Relaxed structures: Ag2HgI4

In Ag2HgI4, one Hg atom in 4 was replaced by Al or Au. All runs used one cell of 28 atoms, in which the atoms and the lattice relaxed.

Al substituting for Hg in Ag2HgI4 (P-42m), 1 in 4, relaxed in r2SCAN (our DFT code):
{"group": "I-42m", "cell": {"a": 13.022, "c": 12.686}, "sites": [["Ag", "16j", 0.0047, 0.2589, 0.2464], ["Al", "2b", 0, 0, 0.5], ["Hg", "2a", 0, 0, 0], ["Hg", "4c", 0, 0.5, 0], ["I", "8i", 0.116, 0.116, 0.6136], ["I", "8i", 0.1305, 0.1305, 0.1199], ["I", "16j", 0.1375, 0.3607, 0.8805]]}

Al substituting for Hg in Ag2HgI4 (P-42m), 1 in 4, relaxed in PBEsol (our DFT code):
{"group": "I-42m", "cell": {"a": 12.711, "c": 12.492}, "sites": [["Ag", "16j", 0.0037, 0.256, 0.2484], ["Al", "2b", 0, 0, 0.5], ["Hg", "2a", 0, 0, 0], ["Hg", "4c", 0, 0.5, 0], ["I", "8i", 0.1196, 0.1196, 0.6142], ["I", "8i", 0.1334, 0.1334, 0.1192], ["I", "16j", 0.1384, 0.359, 0.8803]]}

Al substituting for Hg in Ag2HgI4 (P-42m), 1 in 4, relaxed in HSE06 (VASP):
{"group": "I-42m", "cell": {"a": 13.125, "c": 12.808}, "sites": [["Ag", "16j", 0.0055, 0.2576, 0.2467], ["Al", "2b", 0, 0, 0.5], ["Hg", "2a", 0, 0, 0], ["Hg", "4c", 0, 0.5, 0], ["I", "8i", 0.1145, 0.1145, 0.6129], ["I", "8i", 0.1282, 0.1282, 0.1208], ["I", "16j", 0.1341, 0.3633, 0.8787]]}

Al substituting for Hg in Ag2HgI4 (P-42m), 1 in 4, relaxed in LDA (SIESTA):
{"group": "I-42m", "cell": {"a": 12.31, "c": 12.103}, "sites": [["Ag", "16j", 0.0006, 0.2545, 0.2478], ["Al", "2b", 0, 0, 0.5], ["Hg", "2a", 0, 0, 0], ["Hg", "4c", 0, 0.5, 0], ["I", "8i", 0.128, 0.128, 0.6107], ["I", "8i", 0.1403, 0.1403, 0.1141], ["I", "16j", 0.1425, 0.3569, 0.3866]]}

Au substituting for Hg in Ag2HgI4 (P-42m), 1 in 4, relaxed in r2SCAN (our DFT code):
{"group": "I-42m", "cell": {"a": 12.935, "c": 12.653}, "sites": [["Ag", "16j", 0.0037, 0.2466, 0.7458], ["Au", "2b", 0, 0, 0.5], ["Hg", "2a", 0, 0, 0], ["Hg", "4c", 0, 0.5, 0], ["I", "8i", 0.1302, 0.1302, 0.6119], ["I", "8i", 0.1308, 0.1308, 0.1213], ["I", "16j", 0.1309, 0.3682, 0.88]]}

Au substituting for Hg in Ag2HgI4 (P-42m), 1 in 4, relaxed in PBEsol (our DFT code):
{"group": "I-42m", "cell": {"a": 12.629, "c": 12.487}, "sites": [["Ag", "16j", 0.0032, 0.2474, 0.7469], ["Au", "2b", 0, 0, 0.5], ["Hg", "2a", 0, 0, 0], ["Hg", "4c", 0, 0.5, 0], ["I", "8i", 0.1313, 0.1313, 0.613], ["I", "8i", 0.1333, 0.1333, 0.1207], ["I", "16j", 0.1336, 0.3661, 0.8806]]}

Au substituting for Hg in Ag2HgI4 (P-42m), 1 in 4, relaxed in HSE06 (VASP):
{"group": "I-42m", "cell": {"a": 13.135, "c": 12.492}, "sites": [["Ag", "16j", 0.0047, 0.2464, 0.7436], ["Au", "2b", 0, 0, 0.5], ["Hg", "2a", 0, 0, 0], ["Hg", "4c", 0, 0.5, 0], ["I", "8i", 0.1276, 0.1276, 0.1241], ["I", "8i", 0.1296, 0.1296, 0.6079], ["I", "16j", 0.1285, 0.3701, 0.8792]]}

Au substituting for Hg in Ag2HgI4 (P-42m), 1 in 4, relaxed in LDA (SIESTA):
{"group": "I-42m", "cell": {"a": 12.235, "c": 12.149}, "sites": [["Ag", "16j", 0.0024, 0.2469, 0.7463], ["Au", "2b", 0, 0, 0.5], ["Hg", "2a", 0, 0, 0], ["Hg", "4c", 0, 0.5, 0], ["I", "8i", 0.1387, 0.1387, 0.1152], ["I", "8i", 0.1388, 0.1388, 0.6072], ["I", "16j", 0.1381, 0.3605, 0.8856]]}
